Relaxed structures from a DFT study of In on Hf's site in HfO2 (Pca21)

They can include metastable forms and reference structures, such as a clean host or a free molecule. Learned potentials proposed many of the starting structures, and made any amorphous part.

A periodic cell (Hf63InO128, charge -3), relaxed in r2SCAN:
192
Lattice="0 10.0601 10.1175 0 10.0601 -10.1175 -10.4923 10.0601 0" pbc="T T T"
O -6.456 15.271 -8.857
O -1.346 10.209 -8.848
O -3.844 14.922 -8.843
O -9.037 19.841 -8.849
O -1.936 12.946 -8.288
O -7.114 17.906 -8.224
Hf -0.174 8.92 -7.647
Hf -2.792 11.231 -7.616
Hf -5.426 13.925 -7.577
Hf -8.051 16.254 -7.572
O -1.402 10.269 -6.33
O -4.046 14.911 -6.322
O -6.673 15.267 -6.31
O -9.288 19.925 -6.331
O -0.697 7.912 -5.766
O -3.322 12.231 -5.766
O -5.945 12.913 -5.782
O -0.703 12.934 -5.751
O -8.561 17.261 -5.756
O -3.333 17.279 -5.775
O -5.938 17.965 -5.734
O -8.554 22.276 -5.729
Hf -2.436 8.895 -5.075
Hf -5.071 11.235 -5.054
Hf -2.447 13.916 -5.056
Hf -10.317 16.286 -5.06
Hf -7.703 18.959 -5.066
Hf -10.313 21.3 -5.077
Hf -7.698 13.891 -5.016
Hf -5.072 16.268 -5.043
O -1.211 5.234 -3.808
O -3.824 9.879 -3.804
O -6.45 10.222 -3.806
O -1.206 10.261 -3.804
O -3.817 14.913 -3.802
O -9.049 14.957 -3.803
O -6.438 15.28 -3.782
O -1.192 15.26 -3.791
O -9.086 19.937 -3.802
O -3.855 19.915 -3.794
O -6.473 20.327 -3.795
O -9.063 24.989 -3.773
O -7.121 12.886 -3.258
O -1.862 17.892 -3.317
O -1.921 7.909 -3.249
O -4.523 12.229 -3.245
O -1.92 12.926 -3.237
O -9.798 17.279 -3.243
O -4.543 17.267 -3.235
O -7.186 17.962 -3.249
O -9.801 22.298 -3.244
O -7.181 22.992 -3.234
Hf -0.181 3.879 -2.525
Hf -2.801 6.227 -2.539
Hf -5.408 8.918 -2.527
Hf -0.174 8.899 -2.533
Hf -2.779 11.232 -2.535
Hf -5.415 13.9 -2.519
Hf -0.165 13.925 -2.522
Hf -8.04 16.273 -2.525
Hf -2.776 16.275 -2.544
Hf -5.45 18.953 -2.527
Hf -8.059 21.304 -2.532
Hf -8.092 11.188 -2.443
O -1.843 19.921 -1.457
O -1.423 5.346 -1.274
O -3.972 9.855 -1.272
O -6.483 10.347 -1.259
O -1.399 10.268 -1.272
O -9.271 14.939 -1.279
O -4.017 14.898 -1.275
O -6.65 15.295 -1.268
O -1.404 15.295 -1.267
O -9.309 19.946 -1.277
O -6.748 20.3 -1.264
O -9.283 24.927 -1.258
O -4.241 19.99 -1.248
O -5.917 7.875 -0.751
O -8.392 12.278 -0.758
O -0.722 3.086 -0.721
O -3.329 7.21 -0.715
O -0.695 7.923 -0.705
O -3.296 12.23 -0.723
O -0.707 12.928 -0.717
O -5.851 13 -0.659
O -3.337 17.239 -0.741
O -8.592 17.278 -0.727
O -5.974 17.932 -0.716
O -8.582 22.3 -0.713
O -3.316 22.282 -0.699
O -5.965 22.986 -0.74
O -0.626 17.976 -0.609
O -8.471 27.141 -0.538
In -10.386 11.211 -0.201
Hf -2.442 3.88 -0.008
Hf -5.061 6.197 0.009
Hf -7.618 8.86 0.02
Hf -2.444 8.895 -0.004
Hf -5.043 11.246 -0.005
Hf -7.679 13.931 0.014
Hf -2.446 13.931 -0.004
Hf -5.077 16.248 -0.011
Hf -10.336 16.264 -0.007
Hf -7.721 18.943 0
Hf -10.327 21.303 -0.005
Hf -5.129 21.32 0.02
Hf -7.703 23.997 -0.006
Hf -10.293 26.323 0.039
Hf -2.55 18.902 0.076
O -9.094 19.935 1.244
O -1.221 5.248 1.27
O -3.816 9.884 1.264
O -6.422 10.235 1.269
O -1.211 10.259 1.258
O -9.085 14.911 1.266
O -3.839 14.899 1.26
O -6.449 15.302 1.28
O -1.213 15.259 1.269
O -3.912 19.932 1.274
O -6.491 20.311 1.263
O -9.083 24.92 1.291
O -4.528 7.218 1.805
O -1.922 7.896 1.81
O -4.536 12.237 1.846
O -7.153 12.92 1.819
O -1.925 12.915 1.806
O -9.788 17.275 1.803
O -4.532 17.281 1.783
O -7.177 17.949 1.812
O -9.8 22.288 1.806
O -4.546 22.306 1.821
O -7.156 22.968 1.788
O -9.773 12.236 1.942
O -1.91 17.898 1.859
O -9.801 27.284 1.882
Hf -0.176 3.846 2.535
Hf -2.792 6.211 2.54
Hf -0.178 8.894 2.521
Hf -8.082 11.219 2.492
Hf -2.796 11.237 2.543
Hf -5.432 13.913 2.539
Hf -0.178 13.912 2.542
Hf -2.807 16.244 2.547
Hf -8.062 16.269 2.545
Hf -5.44 18.95 2.525
Hf -8.055 21.298 2.519
Hf -5.408 8.889 2.554
O -1.43 5.231 3.81
O -4.039 9.888 3.797
O -1.415 10.245 3.788
O -6.666 10.253 3.792
O -9.301 14.92 3.815
O -4.059 14.911 3.801
O -6.68 15.282 3.799
O -1.427 15.282 3.795
O -9.287 19.944 3.759
O -4.035 19.932 3.789
O -6.665 20.316 3.789
O -9.306 24.965 3.809
O -0.696 7.89 4.311
O -0.728 12.922 4.328
O -8.582 17.281 4.343
O -3.331 17.267 4.348
O -5.953 17.947 4.311
O -8.574 22.315 4.29
O -3.334 12.237 4.355
O -5.954 12.931 4.354
Hf -2.416 8.884 5.097
Hf -5.09 11.234 5.05
Hf -7.711 13.923 5.073
Hf -2.452 13.916 5.075
Hf -10.317 16.306 5.114
Hf -5.089 16.281 5.072
Hf -7.704 18.966 5.078
Hf -10.316 21.3 5.063
O -1.21 10.299 6.322
O -3.836 14.912 6.323
O -6.447 15.272 6.32
O -9.106 19.997 6.256
O -7.112 17.906 6.806
O -9.744 22.403 6.784
O -4.575 12.238 6.853
O -1.934 12.929 6.879
O -9.766 17.292 6.923
O -4.532 17.282 6.86
Hf -2.853 11.227 7.588
Hf -5.425 13.931 7.581
Hf -8.048 16.311 7.633
Hf -0.144 9.002 7.753
O -8.734 19.408 8.589
O -4.03 14.904 8.847
O -6.633 15.269 8.842

A periodic cell (Hf63InO128, charge -2, atomic moments summing to 0.8 μB), relaxed in r2SCAN:
192
Lattice="0 10.0601 10.1175 0 10.0601 -10.1175 -10.4923 10.0601 0" pbc="T T T"
O -6.455 15.273 -8.856
O -1.327 10.18 -8.789
O -3.845 14.917 -8.843
O -9.035 19.864 -8.773
O -1.914 12.92 -8.306
O -7.139 17.921 -8.287
Hf -0.173 8.898 -7.591
Hf -2.793 11.215 -7.6
Hf -5.416 13.92 -7.587
Hf -8.044 16.266 -7.582
O -1.405 10.268 -6.292
O -4.041 14.903 -6.319
O -6.662 15.274 -6.323
O -9.287 19.922 -6.281
O -0.707 7.89 -5.766
O -3.321 12.231 -5.764
O -5.942 12.914 -5.787
O -8.568 17.26 -5.767
O -3.334 17.269 -5.778
O -5.953 17.948 -5.762
O -0.701 12.945 -5.725
O -8.534 22.262 -5.675
Hf -2.441 8.891 -5.052
Hf -5.067 11.238 -5.053
Hf -10.319 16.268 -5.058
Hf -5.074 16.267 -5.052
Hf -7.688 13.911 -5.048
Hf -2.453 13.913 -5.042
Hf -7.703 18.95 -5.046
Hf -10.315 21.303 -5.046
O -1.216 5.228 -3.807
O -3.825 9.879 -3.797
O -6.446 10.236 -3.799
O -1.203 10.254 -3.78
O -9.06 14.923 -3.806
O -3.827 14.911 -3.792
O -6.447 15.285 -3.793
O -1.202 15.272 -3.787
O -9.078 19.931 -3.773
O -3.833 19.926 -3.794
O -6.458 20.316 -3.787
O -9.073 24.97 -3.78
O -7.134 12.908 -3.273
O -1.904 17.914 -3.289
O -1.921 7.902 -3.238
O -4.532 12.233 -3.245
O -1.925 12.925 -3.227
O -9.795 17.271 -3.248
O -4.544 17.267 -3.244
O -7.173 17.955 -3.238
O -9.799 22.291 -3.215
O -7.169 22.993 -3.221
Hf -0.184 3.865 -2.529
Hf -2.805 6.222 -2.534
Hf -5.418 8.898 -2.518
Hf -0.17 8.893 -2.518
Hf -8.053 11.225 -2.507
Hf -2.79 11.233 -2.523
Hf -5.415 13.914 -2.526
Hf -0.173 13.921 -2.516
Hf -8.047 16.267 -2.524
Hf -2.792 16.267 -2.524
Hf -5.43 18.948 -2.52
Hf -8.049 21.303 -2.521
O -1.553 20.158 -1.352
O -1.429 5.327 -1.273
O -4.02 9.872 -1.267
O -6.598 10.293 -1.258
O -1.412 10.259 -1.261
O -9.285 14.943 -1.28
O -4.032 14.901 -1.266
O -6.656 15.289 -1.27
O -1.418 15.276 -1.263
O -9.292 19.942 -1.26
O -4.108 19.951 -1.26
O -6.69 20.306 -1.262
O -9.287 24.949 -1.257
O -0.753 3.045 -0.765
O -8.473 12.3 -0.799
O -3.345 7.223 -0.72
O -5.958 7.89 -0.731
O -0.698 7.917 -0.698
O -3.313 12.228 -0.713
O -0.704 12.921 -0.708
O -5.893 12.959 -0.698
O -8.585 17.279 -0.72
O -3.341 17.258 -0.729
O -5.961 17.946 -0.71
O -0.694 17.927 -0.699
O -8.573 22.294 -0.704
O -3.328 22.291 -0.71
O -5.954 22.983 -0.718
O -8.546 27.265 -0.659
Hf -2.45 3.88 -0.008
Hf -5.081 6.215 0.01
Hf -7.708 8.909 -0.001
Hf -2.45 8.893 0.003
Hf -5.069 11.241 0.003
Hf -7.688 13.924 0
Hf -2.45 13.917 0.004
Hf -10.334 16.265 -0.003
Hf -5.072 16.261 0.001
Hf -7.707 18.949 0.006
Hf -2.472 18.939 0.022
Hf -10.323 21.298 0.004
Hf -5.089 21.299 0.009
Hf -7.697 23.982 0.005
Hf -10.314 26.321 0.023
In -10.359 11.325 0.053
O -1.228 5.244 1.268
O -3.828 9.877 1.264
O -6.44 10.243 1.266
O -1.21 10.254 1.263
O -9.09 14.901 1.262
O -3.836 14.897 1.263
O -6.453 15.294 1.274
O -1.206 15.253 1.264
O -9.087 19.932 1.259
O -3.889 19.915 1.261
O -6.477 20.314 1.267
O -9.073 24.944 1.276
O -4.536 7.213 1.808
O -1.925 7.895 1.815
O -4.537 12.234 1.826
O -7.149 12.91 1.804
O -1.921 12.911 1.814
O -9.789 17.264 1.816
O -4.546 17.259 1.813
O -7.174 17.948 1.816
O -1.903 17.885 1.813
O -9.79 22.289 1.812
O -4.54 22.294 1.814
O -7.16 22.975 1.808
O -9.795 27.299 1.842
O -9.745 12.26 2.052
Hf -2.802 6.207 2.535
Hf -5.426 8.885 2.537
Hf -0.176 8.888 2.526
Hf -2.799 11.232 2.537
Hf -5.43 13.912 2.533
Hf -0.171 13.912 2.537
Hf -8.052 16.259 2.536
Hf -2.799 16.252 2.539
Hf -5.428 18.948 2.526
Hf -8.046 21.294 2.528
Hf -0.191 3.868 2.56
Hf -8.049 11.225 2.556
O -1.428 5.23 3.809
O -4.04 9.874 3.795
O -6.655 10.239 3.806
O -1.416 10.243 3.786
O -9.287 14.91 3.811
O -4.05 14.899 3.799
O -6.669 15.277 3.797
O -1.418 15.274 3.79
O -9.286 19.937 3.772
O -4.036 19.929 3.792
O -6.661 20.311 3.793
O -9.292 24.96 3.798
O -0.7 7.885 4.328
O -3.331 12.229 4.345
O -5.951 12.92 4.347
O -0.712 12.916 4.332
O -8.577 17.268 4.345
O -3.327 17.262 4.348
O -5.952 17.946 4.335
O -8.571 22.302 4.323
Hf -2.439 8.883 5.067
Hf -5.077 11.231 5.062
Hf -7.698 13.919 5.083
Hf -2.452 13.914 5.065
Hf -10.32 16.275 5.085
Hf -5.079 16.267 5.063
Hf -7.699 18.953 5.066
Hf -10.315 21.294 5.058
O -1.202 10.253 6.306
O -3.835 14.906 6.324
O -6.449 15.281 6.327
O -9.085 19.955 6.275
O -9.783 22.314 6.848
O -4.559 12.236 6.864
O -1.93 12.914 6.851
O -9.786 17.266 6.889
O -4.55 17.276 6.862
O -7.165 17.945 6.864
Hf -0.168 8.908 7.63
Hf -2.807 11.224 7.596
Hf -5.419 13.92 7.595
Hf -8.047 16.277 7.616
O -9.121 19.773 8.765
O -4.042 14.915 8.853
O -6.656 15.277 8.852

A periodic cell (Hf31InO64, charge +1), relaxed in r2SCAN:
96
Lattice="10.4923 0 0 5.2462 -10.0601 0 5.2462 0 -10.1175" pbc="T T T"
Hf 13.226 -1.216 -10.102
Hf 13.369 -6.053 -9.971
O 12.161 -7.824 -9.655
O 14.508 -9.842 -8.877
O 9.264 -4.79 -8.857
O 11.863 -0.179 -8.883
O 19.685 -9.901 -8.846
O 11.883 -5.168 -8.806
O 17.166 -5.21 -8.846
O 14.539 -4.805 -8.845
O 6.613 -0.239 -8.849
O 11.336 -7.768 -8.386
O 16.473 -7.869 -8.33
O 8.638 -7.204 -8.325
O 5.946 -2.871 -8.302
O 11.203 -2.832 -8.339
O 13.811 -2.175 -8.289
O 8.564 -2.138 -8.307
O 13.884 -7.104 -8.118
Hf 13.008 -8.912 -7.631
Hf 18.195 -8.893 -7.606
Hf 10.271 -6.062 -7.563
Hf 7.682 -3.817 -7.585
Hf 5.088 -1.162 -7.609
Hf 10.323 -1.171 -7.609
Hf 15.623 -6.196 -7.54
Hf 12.942 -3.827 -7.539
O 6.484 -0.166 -6.355
O 11.72 -0.183 -6.371
O 9.11 -9.863 -6.345
O 14.351 -9.849 -6.341
O 6.492 -5.208 -6.298
O 11.692 -5.194 -6.3
O 9.084 -4.822 -6.32
O 14.345 -4.823 -6.312
O 7.186 -7.908 -5.763
O 12.417 -7.889 -5.808
O 9.801 -7.206 -5.844
O 12.402 -2.861 -5.767
O 7.164 -2.845 -5.774
O 4.564 -2.176 -5.789
O 9.802 -2.167 -5.797
O 15.1 -7.173 -5.705
Hf 10.693 -8.879 -5.094
Hf 15.915 -8.901 -5.063
Hf 13.301 -6.214 -5.071
Hf 8.058 -1.173 -5.069
Hf 13.323 -1.195 -5.119
Hf 8.046 -6.222 -5.049
Hf 5.424 -3.863 -5.044
Hf 10.661 -3.843 -5.019
O 11.912 -0.246 -3.882
O 9.295 -9.903 -3.839
O 14.553 -9.894 -3.813
O 6.67 -5.239 -3.788
O 11.919 -5.233 -3.787
O 9.296 -4.894 -3.791
O 14.533 -4.851 -3.79
O 6.666 -0.201 -3.814
O 11.173 -7.896 -3.268
O 8.576 -7.244 -3.256
O 13.829 -7.236 -3.286
O 3.328 -2.179 -3.27
O 8.597 -2.224 -3.286
O 6.006 -7.939 -3.171
O 5.957 -2.886 -3.223
O 11.195 -2.88 -3.225
Hf 7.761 -9.033 -2.713
Hf 12.915 -8.893 -2.554
Hf 5.071 -6.239 -2.535
Hf 10.315 -6.218 -2.513
Hf 7.71 -3.895 -2.536
Hf 12.963 -3.87 -2.538
Hf 5.079 -1.208 -2.532
Hf 10.304 -1.2 -2.529
O 1.262 -0.094 -1.354
O 14.183 -9.996 -1.341
O 9.039 -9.843 -1.292
O 11.713 -5.24 -1.257
O 3.859 -4.829 -1.268
O 9.133 -4.801 -1.258
O 6.392 -0.191 -1.276
O 6.519 -5.32 -1.234
O 12.345 -7.866 -0.755
O 4.493 -7.195 -0.783
O 9.587 -7.256 -0.709
O 7.162 -2.905 -0.739
O 1.92 -2.84 -0.736
O 4.535 -2.16 -0.717
O 9.809 -2.142 -0.69
In 5.199 -9.011 -0.106
Hf 10.655 -8.892 -0.015
Hf 13.299 -6.211 -0.008
Hf 5.416 -3.86 -0.023
Hf 10.704 -3.834 -0.009
Hf 2.764 -1.148 -0.007

A periodic cell (Hf31InO64, charge +1), relaxed in HSE06:
96
Lattice="10.4923 0 0 5.2462 -10.0601 0 5.2462 0 -10.1175" pbc="T T T"
Hf 15.89 -8.878 -10.115
Hf 13.325 -6.065 -10.078
Hf 10.644 -3.865 -10.104
Hf 15.887 -3.799 -10.093
Hf 8.041 -1.168 -10.116
Hf 13.238 -1.179 -10.096
In 10.585 -9.128 -9.956
Hf 18.373 -6.133 -10.02
O 14.517 -9.865 -8.863
O 11.855 -0.181 -8.854
O 19.669 -9.965 -8.764
O 11.872 -5.221 -8.845
O 17.102 -5.188 -8.81
O 9.239 -4.841 -8.847
O 14.509 -4.827 -8.833
O 6.673 -0.275 -8.789
O 16.47 -7.844 -8.355
O 8.634 -7.251 -8.427
O 13.816 -7.2 -8.34
O 5.932 -2.88 -8.259
O 11.182 -2.868 -8.313
O 8.582 -2.168 -8.306
O 13.8 -2.21 -8.287
O 11.215 -7.921 -8.201
Hf 12.936 -8.883 -7.564
Hf 18.186 -8.903 -7.594
Hf 10.321 -6.225 -7.579
Hf 15.543 -6.208 -7.554
Hf 10.308 -1.177 -7.583
Hf 12.915 -3.856 -7.548
Hf 7.705 -3.826 -7.547
Hf 5.059 -1.206 -7.531
O 9.073 -9.873 -6.288
O 14.333 -9.883 -6.326
O 6.448 -5.214 -6.316
O 11.692 -5.236 -6.295
O 9.073 -4.854 -6.313
O 14.311 -4.852 -6.305
O 6.453 -0.192 -6.292
O 11.71 -0.198 -6.337
O 7.151 -7.877 -5.846
O 9.769 -7.209 -5.789
O 15.013 -7.2 -5.784
O 7.16 -2.851 -5.759
O 12.389 -2.872 -5.761
O 4.518 -2.174 -5.751
O 9.777 -2.18 -5.771
O 12.427 -7.908 -5.723
Hf 15.9 -8.895 -5.091
Hf 8.035 -6.222 -5.064
Hf 5.411 -3.848 -5.066
Hf 13.27 -1.189 -5.053
Hf 10.658 -8.886 -5.05
Hf 13.272 -6.209 -5.02
Hf 10.649 -3.859 -5.03
Hf 8.037 -1.156 -5.044
O 9.258 -9.877 -3.787
O 14.527 -9.855 -3.798
O 6.658 -5.196 -3.813
O 11.904 -5.221 -3.757
O 9.264 -4.843 -3.781
O 14.522 -4.808 -3.785
O 6.639 -0.189 -3.781
O 11.878 -0.201 -3.818
O 6.022 -7.865 -3.379
O 8.587 -7.214 -3.272
O 5.952 -2.848 -3.259
O 11.204 -7.875 -3.238
O 13.896 -7.201 -3.198
O 11.201 -2.873 -3.204
O 3.308 -2.171 -3.227
O 8.586 -2.144 -3.237
Hf 7.694 -8.939 -2.607
Hf 5.18 -6.163 -2.644
Hf 12.948 -8.885 -2.538
Hf 10.302 -6.201 -2.527
Hf 12.945 -3.871 -2.492
Hf 7.698 -3.817 -2.531
Hf 5.07 -1.175 -2.528
Hf 10.318 -1.155 -2.513
O 14.267 -9.897 -1.271
O 9.06 -9.837 -1.256
O 6.476 -5.124 -1.301
O 1.275 -0.182 -1.288
O 6.421 -0.161 -1.256
O 11.653 -5.208 -1.225
O 3.85 -5.093 -1.24
O 9.094 -4.78 -1.249
O 6.964 -7.638 -0.88
O 5.533 -7.355 -0.852
O 4.511 -2.211 -0.753
O 12.475 -7.858 -0.726
O 9.685 -7.213 -0.738
O 1.944 -2.907 -0.67
O 7.149 -2.843 -0.716
O 9.804 -2.115 -0.681

A periodic cell (Hf31InO64, charge -1), relaxed in HSE06:
96
Lattice="10.4923 0 0 5.2462 -10.0601 0 5.2462 0 -10.1175" pbc="T T T"
In 10.661 -8.85 -10.071
Hf 13.282 -6.207 -10.115
Hf 15.912 -3.861 -10.108
Hf 13.285 -1.171 -10.116
O 14.517 -9.871 -8.856
O 11.898 -5.22 -8.853
O 9.271 -4.834 -8.851
O 11.883 -0.2 -8.859
O 19.734 -9.885 -8.848
O 17.143 -5.226 -8.845
O 14.523 -4.839 -8.847
O 6.669 -0.225 -8.811
O 16.445 -7.898 -8.301
O 8.574 -7.193 -8.297
O 13.829 -7.205 -8.31
O 5.945 -2.871 -8.294
O 11.198 -2.866 -8.302
O 8.577 -2.176 -8.3
O 13.822 -2.177 -8.298
O 11.219 -7.877 -8.177
Hf 12.938 -8.889 -7.576
Hf 18.2 -8.898 -7.603
Hf 10.318 -6.2 -7.572
Hf 15.57 -6.205 -7.588
Hf 7.696 -3.857 -7.585
Hf 12.946 -3.859 -7.582
Hf 5.081 -1.161 -7.595
Hf 10.316 -1.175 -7.594
O 9.091 -9.865 -6.32
O 14.34 -9.877 -6.326
O 6.459 -5.223 -6.318
O 11.71 -5.22 -6.315
O 9.079 -4.836 -6.313
O 14.333 -4.84 -6.321
O 6.463 -0.199 -6.302
O 11.717 -0.196 -6.336
O 7.176 -7.894 -5.783
O 15.041 -7.199 -5.782
O 7.169 -2.863 -5.772
O 12.416 -2.864 -5.768
O 4.546 -2.168 -5.773
O 9.795 -2.171 -5.778
O 12.439 -7.911 -5.727
O 9.798 -7.185 -5.75
Hf 10.67 -8.884 -5.051
Hf 15.918 -8.892 -5.068
Hf 5.42 -3.856 -5.053
Hf 8.047 -1.174 -5.051
Hf 13.294 -1.171 -5.057
Hf 8.042 -6.21 -5.047
Hf 13.294 -6.205 -5.047
Hf 10.665 -3.854 -5.045
O 9.282 -9.875 -3.795
O 14.533 -9.868 -3.807
O 6.665 -5.211 -3.793
O 11.905 -5.219 -3.789
O 9.284 -4.842 -3.788
O 14.53 -4.843 -3.791
O 6.661 -0.193 -3.784
O 11.9 -0.186 -3.812
O 5.951 -7.883 -3.272
O 8.578 -2.178 -3.259
O 11.188 -7.896 -3.234
O 8.576 -7.201 -3.245
O 13.817 -7.198 -3.248
O 5.948 -2.857 -3.247
O 11.194 -2.861 -3.238
O 3.323 -2.168 -3.244
Hf 7.681 -8.89 -2.516
Hf 12.95 -8.891 -2.52
Hf 5.075 -6.215 -2.511
Hf 10.321 -6.207 -2.523
Hf 7.699 -3.853 -2.524
Hf 12.942 -3.853 -2.519
Hf 5.074 -1.168 -2.522
Hf 10.325 -1.156 -2.509
O 9.092 -9.857 -1.265
O 14.271 -9.939 -1.31
O 6.456 -5.201 -1.267
O 11.709 -5.225 -1.263
O 3.837 -4.815 -1.264
O 9.08 -4.842 -1.263
O 1.258 -0.235 -1.286
O 6.44 -0.187 -1.262
O 7.195 -7.856 -0.76
O 12.412 -7.901 -0.707
O 4.513 -7.153 -0.74
O 9.805 -7.184 -0.708
O 1.925 -2.878 -0.698
O 7.157 -2.858 -0.722
O 4.539 -2.16 -0.714
O 9.789 -2.186 -0.712
Hf 10.656 -8.888 0.001
Hf 13.298 -6.209 0.001
Hf 5.409 -3.855 0.001
Hf 2.777 -1.158 -0.003

A periodic cell (Hf31InO64, charge -2, net moment 1 μB), relaxed in HSE06:
96
Lattice="10.4923 0 0 5.2462 -10.0601 0 5.2462 0 -10.1175" pbc="T T T"
In 10.626 -8.785 -10.065
Hf 15.916 -3.853 -10.101
Hf 13.271 -1.17 -10.103
O 14.514 -9.859 -8.856
O 11.887 -5.227 -8.857
O 9.258 -4.816 -8.854
O 11.848 -0.203 -8.866
O 19.653 -9.932 -8.788
O 17.134 -5.222 -8.838
O 14.523 -4.839 -8.846
O 6.696 -0.26 -8.771
O 16.447 -7.894 -8.289
O 8.579 -7.189 -8.304
O 13.832 -7.204 -8.313
O 5.939 -2.873 -8.278
O 11.199 -2.868 -8.3
O 8.59 -2.182 -8.285
O 13.83 -2.22 -8.299
O 11.235 -7.867 -8.065
Hf 12.935 -8.895 -7.568
Hf 18.194 -8.902 -7.608
Hf 10.306 -6.189 -7.567
Hf 15.567 -6.202 -7.589
Hf 12.94 -3.867 -7.583
Hf 7.691 -3.849 -7.586
Hf 5.075 -1.15 -7.596
Hf 10.311 -1.171 -7.605
O 14.351 -9.874 -6.326
O 9.1 -9.841 -6.294
O 6.457 -5.217 -6.316
O 11.708 -5.219 -6.306
O 9.078 -4.825 -6.312
O 14.333 -4.835 -6.324
O 6.462 -0.195 -6.283
O 11.725 -0.194 -6.35
O 7.18 -7.886 -5.778
O 15.043 -7.186 -5.779
O 7.172 -2.855 -5.769
O 12.42 -2.861 -5.761
O 4.546 -2.157 -5.771
O 9.802 -2.161 -5.777
O 12.462 -7.927 -5.674
O 9.804 -7.164 -5.733
Hf 15.924 -8.886 -5.072
Hf 5.422 -3.843 -5.058
Hf 13.294 -1.158 -5.056
Hf 10.67 -8.873 -5.046
Hf 8.044 -6.205 -5.042
Hf 13.296 -6.201 -5.04
Hf 10.664 -3.842 -5.042
Hf 8.053 -1.165 -5.05
O 9.282 -9.868 -3.785
O 14.533 -9.849 -3.813
O 6.672 -5.188 -3.801
O 11.903 -5.21 -3.787
O 9.286 -4.833 -3.79
O 14.524 -4.824 -3.804
O 6.658 -0.194 -3.777
O 11.889 -0.163 -3.845
O 5.951 -7.863 -3.272
O 8.588 -7.194 -3.255
O 8.586 -2.184 -3.283
O 11.181 -7.893 -3.218
O 13.815 -7.18 -3.237
O 11.186 -2.851 -3.233
O 5.943 -2.845 -3.247
O 3.322 -2.154 -3.246
Hf 7.68 -8.891 -2.508
Hf 12.944 -8.889 -2.524
Hf 5.073 -6.185 -2.524
Hf 10.321 -6.197 -2.525
Hf 7.7 -3.839 -2.529
Hf 12.936 -3.83 -2.518
Hf 5.074 -1.151 -2.513
Hf 10.325 -1.14 -2.492
O 14.197 -10.018 -1.359
O 1.375 -0.346 -1.363
O 9.122 -9.816 -1.257
O 6.469 -5.18 -1.277
O 11.719 -5.218 -1.268
O 9.091 -4.82 -1.27
O 3.841 -4.729 -1.279
O 6.423 -0.167 -1.257
O 7.271 -7.82 -0.796
O 4.512 -6.998 -0.751
O 12.442 -7.901 -0.694
O 9.848 -7.142 -0.693
O 1.935 -2.899 -0.661
O 7.153 -2.851 -0.727
O 9.799 -2.18 -0.699
O 4.548 -2.133 -0.702
Hf 10.655 -8.871 0
Hf 8.049 -6.188 -0.006
Hf 13.294 -6.175 -0.013
Hf 5.403 -3.847 -0.007
Hf 2.777 -1.141 -0.006

A periodic cell (Hf31InO64, charge -3), relaxed in HSE06:
96
Lattice="10.4923 0 0 5.2462 -10.0601 0 5.2462 0 -10.1175" pbc="T T T"
Hf 15.883 -8.852 -10.115
Hf 13.304 -6.166 -10.112
Hf 15.937 -3.854 -10.081
Hf 8.093 -1.194 -10.097
Hf 13.202 -1.203 -10.059
O 19.649 -9.89 -8.86
O 11.829 -0.185 -8.856
O 14.513 -9.862 -8.841
O 11.886 -5.218 -8.845
O 17.126 -5.238 -8.815
O 9.264 -4.813 -8.842
O 14.516 -4.823 -8.826
O 6.685 -0.267 -8.847
O 16.43 -7.885 -8.271
O 8.556 -7.165 -8.294
O 13.821 -7.193 -8.3
O 11.215 -2.839 -8.328
O 13.819 -2.197 -8.253
O 11.197 -7.888 -8.171
O 5.933 -2.879 -8.236
O 8.607 -2.196 -8.223
Hf 12.894 -8.894 -7.619
Hf 18.192 -8.882 -7.63
Hf 10.305 -6.216 -7.576
Hf 15.557 -6.193 -7.57
Hf 7.684 -3.861 -7.561
Hf 12.927 -3.86 -7.56
Hf 10.312 -1.161 -7.583
Hf 5.071 -1.125 -7.646
O 11.728 -0.18 -6.355
O 14.335 -9.857 -6.33
O 9.094 -9.833 -6.33
O 6.429 -5.198 -6.292
O 11.684 -5.206 -6.297
O 9.058 -4.836 -6.289
O 14.309 -4.823 -6.306
O 6.455 -0.183 -6.325
O 7.175 -7.871 -5.813
O 15.022 -7.171 -5.772
O 12.406 -2.849 -5.755
O 4.551 -2.128 -5.787
O 9.818 -2.146 -5.768
O 12.429 -7.905 -5.715
O 9.793 -7.177 -5.744
O 7.179 -2.841 -5.748
Hf 10.653 -8.883 -5.067
Hf 15.919 -8.871 -5.076
Hf 13.289 -1.141 -5.059
Hf 8.027 -6.224 -5.011
Hf 13.285 -6.197 -5.03
Hf 5.412 -3.803 -5.04
Hf 10.657 -3.82 -5
Hf 8.075 -1.156 -5.035
O 11.855 -0.126 -3.866
O 9.254 -9.867 -3.799
O 14.52 -9.797 -3.804
O 11.91 -5.192 -3.774
O 6.685 -5.145 -3.795
O 9.293 -4.85 -3.776
O 14.534 -4.831 -3.799
O 6.636 -0.193 -3.796
O 5.985 -7.766 -3.351
O 3.359 -2.198 -3.313
O 8.631 -2.195 -3.312
O 11.174 -7.889 -3.24
O 8.588 -7.217 -3.235
O 13.807 -7.172 -3.215
O 5.96 -2.817 -3.231
O 11.191 -2.834 -3.189
Hf 12.91 -8.888 -2.532
Hf 5.076 -6.171 -2.521
Hf 10.315 -6.202 -2.515
Hf 7.722 -3.816 -2.541
Hf 12.928 -3.803 -2.495
Hf 5.048 -1.123 -2.52
Hf 7.607 -8.922 -2.439
Hf 10.349 -1.051 -2.387
O 1.732 -0.73 -1.541
O 8.694 -0.179 -1.458
O 6.493 -5.196 -1.277
O 11.732 -5.244 -1.268
O 9.108 -4.79 -1.262
O 3.864 -4.726 -1.287
O 9.159 -9.756 -1.24
O 6.338 -0.151 -1.244
O 12.468 -7.912 -0.686
O 7.339 -7.823 -0.746
O 9.877 -7.094 -0.665
O 4.543 -6.964 -0.699
O 7.171 -2.883 -0.722
O 4.575 -2.152 -0.715
O 9.864 -2.134 -0.608
O 2.006 -3.026 -0.537
In 5.355 -8.886 -0.205
Hf 13.297 -6.162 -0.012
Hf 5.411 -3.878 -0.011
